Relaxed structures: In2ScAlN4

The amount of O in In2ScAlN4 was varied, by putting it in place of one N atom (next to 3 In and 1 Sc) in cells of 32, 16 and 8 atoms. In each cell the atoms and the lattice relaxed.

O substituting for N (next to 3 In and 1 Sc) in In2ScAlN4 (Pm), 6.25% O, relaxed in PBEsol (Quantum ESPRESSO):
32
Lattice="3.9409 0 5.5318 -1.9771 6.7614 5.5365 -1.9771 -6.7614 5.5365" pbc="T T T"
Al -0.969 -1.683 2.776
Sc 1.95 0 2.782
Al -0.969 1.683 2.776
N 0.882 -1.673 3.361
N 0.882 1.673 3.361
In 0.998 -1.691 5.536
In 3.872 0 5.487
In 0.998 1.691 5.536
N -0.013 -3.399 6.302
N -0.012 0 6.306
N -0.013 3.399 6.302
N 2.973 -1.691 6.398
N 2.973 1.691 6.398
Sc -0.01 -3.383 8.326
Al -2.96 -1.702 8.309
Sc -0.01 0 8.33
Al -2.96 1.702 8.309
Sc -0.01 3.383 8.326
N 2.075 -3.37 8.863
N -1.123 -1.688 8.893
N 2.081 0 8.862
N -1.123 1.688 8.893
N 2.075 3.37 8.863
In -0.949 -1.728 11.026
In 1.962 0 11.049
In -0.949 1.728 11.026
In 1.96 -3.374 11.051
In 1.96 3.374 11.051
O -2.004 0 11.828
N 0.966 -1.68 11.935
N 0.966 1.68 11.935
N 0.08 0 14.399

O substituting for N (next to 3 In and 1 Sc) in In2ScAlN4 (Pm), 12.5% O, relaxed in PBEsol (Quantum ESPRESSO):
16
Lattice="-1.9728 3.3782 5.5645 -1.9728 -3.3782 5.5645 3.9446 0 5.5641" pbc="T T T"
Al -0.979 -1.673 2.79
Sc 1.955 0 2.792
Al -0.979 1.673 2.79
In 3.891 0 5.519
N 0 0 6.348
Sc -0.005 0 8.388
N -1.105 -1.71 8.935
N 2.078 0 8.915
N -1.105 1.71 8.935
In -0.938 -1.715 11.094
In 1.971 0 11.11
In -0.938 1.715 11.094
O -1.998 0 11.909
N 0.998 -1.687 12.009
N 0.998 1.687 12.009
N 0.094 0 14.471

O substituting for N (next to 3 In and 1 Sc) in In2ScAlN4 (Pm), 25% O, relaxed in PBEsol (Quantum ESPRESSO):
8
Lattice="0 3.3766 0 -1.9401 0 5.6187 5.8957 0 0.0266" pbc="T T T"
O 1.943 0 0.827
N 4.937 1.688 0.939
Al -0.964 1.688 2.824
Sc 1.969 0 2.856
N 4.047 0 3.413
N 0.881 1.688 3.381
In 3.905 0 5.606
In 1.082 1.688 5.558
